Relaxed structures: Lu5Se4S

In Lu5Se4S, every S atom was replaced by O or P. Each began in the structure of Lu5Se4S, and the atoms and the lattice relaxed within its symmetry.

Lu5Se4S (I4/mmm), relaxed in SOGGA11 (VASP):
{"group": "I4/mmm", "cell": {"a": 3.965, "c": 28.0}, "sites": [["Lu", "2a", 0, 0, 0], ["Lu", "4e", 0, 0, 0.2005], ["Lu", "4e", 0, 0, 0.4037], ["S", "2b", 0, 0, 0.5], ["Se", "4e", 0, 0, 0.1], ["Se", "4e", 0, 0, 0.3016]]}

Lu5Se4S (I4/mmm), relaxed in r2SCAN+D3(BJ) (our DFT code):
{"group": "I4/mmm", "cell": {"a": 3.877, "c": 28.266}, "sites": [["Lu", "2a", 0, 0, 0], ["Lu", "4e", 0, 0, 0.2086], ["Lu", "4e", 0, 0, 0.4094], ["S", "2b", 0, 0, 0.5], ["Se", "4e", 0, 0, 0.102], ["Se", "4e", 0, 0, 0.3076]]}

Lu5Se4S (I4/mmm), relaxed in HSE06 (our DFT code):
{"group": "I4/mmm", "cell": {"a": 3.903, "c": 28.61}, "sites": [["Lu", "2a", 0, 0, 0], ["Lu", "4e", 0, 0, 0.2093], ["Lu", "4e", 0, 0, 0.4101], ["S", "2b", 0, 0, 0.5], ["Se", "4e", 0, 0, 0.1022], ["Se", "4e", 0, 0, 0.3081]]}

Lu5Se4O (I4/mmm), unstable to distortion according to a learned potential, relaxed in PBEsol (our DFT code):
{"group": "I4/mmm", "cell": {"a": 3.81, "c": 27.553}, "sites": [["Lu", "2a", 0, 0, 0], ["Lu", "4e", 0, 0, 0.2083], ["Lu", "4e", 0, 0, 0.4215], ["O", "2b", 0, 0, 0.5], ["Se", "4e", 0, 0, 0.101], ["Se", "4e", 0, 0, 0.3101]]}

Lu5Se4O (I4/mmm), unstable to distortion according to a learned potential, relaxed in SOGGA11 (VASP):
{"group": "I4/mmm", "cell": {"a": 3.937, "c": 27.344}, "sites": [["Lu", "2a", 0, 0, 0], ["Lu", "4e", 0, 0, 0.2021], ["Lu", "4e", 0, 0, 0.4166], ["O", "2b", 0, 0, 0.5], ["Se", "4e", 0, 0, 0.0996], ["Se", "4e", 0, 0, 0.3065]]}

Lu5Se4O (I4/mmm), unstable to distortion according to a learned potential, relaxed in r2SCAN+D3(BJ) (our DFT code):
{"group": "I4/mmm", "cell": {"a": 3.828, "c": 27.723}, "sites": [["Lu", "2a", 0, 0, 0], ["Lu", "4e", 0, 0, 0.2083], ["Lu", "4e", 0, 0, 0.4218], ["O", "2b", 0, 0, 0.5], ["Se", "4e", 0, 0, 0.1006], ["Se", "4e", 0, 0, 0.3098]]}

Lu5Se4O (I4/mmm), unstable to distortion according to a learned potential, relaxed in HSE06 (our DFT code):
{"group": "I4/mmm", "cell": {"a": 3.859, "c": 27.984}, "sites": [["Lu", "2a", 0, 0, 0], ["Lu", "4e", 0, 0, 0.2081], ["Lu", "4e", 0, 0, 0.4222], ["O", "2b", 0, 0, 0.5], ["Se", "4e", 0, 0, 0.1004], ["Se", "4e", 0, 0, 0.3095]]}

Lu5Se4P (I4/mmm), relaxed in PBEsol (our DFT code):
{"group": "I4/mmm", "cell": {"a": 3.888, "c": 28.062}, "sites": [["Lu", "2a", 0, 0, 0], ["Lu", "4e", 0, 0, 0.2057], ["Lu", "4e", 0, 0, 0.4076], ["P", "2b", 0, 0, 0.5], ["Se", "4e", 0, 0, 0.1026], ["Se", "4e", 0, 0, 0.3049]]}

Lu5Se4P (I4/mmm), relaxed in SOGGA11 (VASP):
{"group": "I4/mmm", "cell": {"a": 3.986, "c": 28.222}, "sites": [["Lu", "2a", 0, 0, 0], ["Lu", "4e", 0, 0, 0.2011], ["Lu", "4e", 0, 0, 0.4035], ["P", "2b", 0, 0, 0.5], ["Se", "4e", 0, 0, 0.1008], ["Se", "4e", 0, 0, 0.3015]]}

Lu5Se4P (I4/mmm), relaxed in r2SCAN+D3(BJ) (our DFT code):
{"group": "I4/mmm", "cell": {"a": 3.9, "c": 28.349}, "sites": [["Lu", "2a", 0, 0, 0], ["Lu", "4e", 0, 0, 0.2075], ["Lu", "4e", 0, 0, 0.4085], ["P", "2b", 0, 0, 0.5], ["Se", "4e", 0, 0, 0.1029], ["Se", "4e", 0, 0, 0.3061]]}

Lu5Se4P (I4/mmm), relaxed in HSE06 (our DFT code):
{"group": "I4/mmm", "cell": {"a": 3.926, "c": 28.7}, "sites": [["Lu", "2a", 0, 0, 0], ["Lu", "4e", 0, 0, 0.2084], ["Lu", "4e", 0, 0, 0.4088], ["P", "2b", 0, 0, 0.5], ["Se", "4e", 0, 0, 0.103], ["Se", "4e", 0, 0, 0.3066]]}
